Relaxed structures: In4Ga2P3As3

In In4Ga2P3As3, every P atom was replaced by N or Sb. Each began in the structure of In4Ga2P3As3, and the atoms and the lattice relaxed within its symmetry.

In4Ga2N3As3 (Cm), relaxed in PBEsol (VASP):
{"group": "Cm", "cell": {"a": 16.728, "b": 3.669, "c": 7.792, "beta": 103.56}, "sites": [["As", "2a", 0.0607, 0, 0.288], ["As", "2a", 0.0705, 0, 0.7771], ["As", "2a", 0.2558, 0.5, 0.1316], ["Ga", "2a", 0.4739, 0.5, 0.498], ["Ga", "2a", 0.481, 0.5, 0.9794], ["In", "2a", 0.1736, 0.5, 0.3734], ["In", "2a", 0.1801, 0.5, 0.8063], ["In", "2a", 0.3393, 0, 0.6693], ["In", "2a", 0.366, 0, 0.1807], ["N", "2a", 0.2618, 0.5, 0.6288], ["N", "2a", 0.416, 0, 0.4709], ["N", "2a", 0.4212, 0, 0.9466]]}
